Relaxed structures: ZrTaC2

Biaxial strain was applied to ZrTaC2 in the (001) plane. Positive strain is tensile. Indices refer to the conventional cell of the ordered crystal (Pmm2). On the cubic axes of the simpler crystal in which Zr and Ta aren't told apart, (001) is of the type {110}. The atoms and the rest of the lattice relaxed, so that the only stress is the imposed one.

ZrTaC2 (Pmm2), -0.75% biaxial strain in the (001) plane, relaxed in PBEsol (VASP):
{"group": "Pmm2", "cell": {"a": 3.193, "b": 4.503, "c": 9.71}, "sites": [["C", "1b", 0, 0.5, 0.3261], ["C", "1b", 0, 0.5, 0.6737], ["C", "1b", 0, 0.5, 0.9982], ["C", "1c", 0.5, 0, 0.1649], ["C", "1c", 0.5, 0, 0.5082], ["C", "1c", 0.5, 0, 0.8285], ["Ta", "1a", 0, 0, 0.6678], ["Ta", "1d", 0.5, 0.5, 0.1644], ["Ta", "1d", 0.5, 0.5, 0.8346], ["Zr", "1a", 0, 0, 0.3339], ["Zr", "1a", 0, 0, 0.9975], ["Zr", "1d", 0.5, 0.5, 0.5021]]}

ZrTaC2 (Pmm2), -1.5% biaxial strain in the (001) plane, relaxed in PBEsol (VASP):
{"group": "Pmm2", "cell": {"a": 3.169, "b": 4.469, "c": 9.755}, "sites": [["C", "1b", 0, 0.5, 0.3261], ["C", "1b", 0, 0.5, 0.6737], ["C", "1b", 0, 0.5, 0.9982], ["C", "1c", 0.5, 0, 0.1649], ["C", "1c", 0.5, 0, 0.5083], ["C", "1c", 0.5, 0, 0.8285], ["Ta", "1a", 0, 0, 0.668], ["Ta", "1d", 0.5, 0.5, 0.1646], ["Ta", "1d", 0.5, 0.5, 0.8342], ["Zr", "1a", 0, 0, 0.3337], ["Zr", "1a", 0, 0, 0.9976], ["Zr", "1d", 0.5, 0.5, 0.5022]]}

ZrTaC2 (Pmm2), -2.25% biaxial strain in the (001) plane, relaxed in PBEsol (VASP):
{"group": "Pmm2", "cell": {"a": 3.145, "b": 4.435, "c": 9.8}, "sites": [["C", "1b", 0, 0.5, 0.3261], ["C", "1b", 0, 0.5, 0.6737], ["C", "1b", 0, 0.5, 0.9981], ["C", "1c", 0.5, 0, 0.1649], ["C", "1c", 0.5, 0, 0.5084], ["C", "1c", 0.5, 0, 0.8285], ["Ta", "1a", 0, 0, 0.6682], ["Ta", "1d", 0.5, 0.5, 0.1648], ["Ta", "1d", 0.5, 0.5, 0.8339], ["Zr", "1a", 0, 0, 0.3335], ["Zr", "1a", 0, 0, 0.9977], ["Zr", "1d", 0.5, 0.5, 0.5022]]}

ZrTaC2 (Pmm2), -2.25% biaxial strain in the (001) plane, other dimensions held, relaxed in PBEsol (VASP):
{"group": "Pmm2", "cell": {"a": 3.145, "b": 4.435, "c": 9.667}, "sites": [["C", "1b", 0, 0.5, 0.3264], ["C", "1b", 0, 0.5, 0.6734], ["C", "1b", 0, 0.5, 0.9983], ["C", "1c", 0.5, 0, 0.165], ["C", "1c", 0.5, 0, 0.508], ["C", "1c", 0.5, 0, 0.8286], ["Ta", "1a", 0, 0, 0.668], ["Ta", "1d", 0.5, 0.5, 0.1645], ["Ta", "1d", 0.5, 0.5, 0.8343], ["Zr", "1a", 0, 0, 0.3338], ["Zr", "1a", 0, 0, 0.9976], ["Zr", "1d", 0.5, 0.5, 0.502]]}
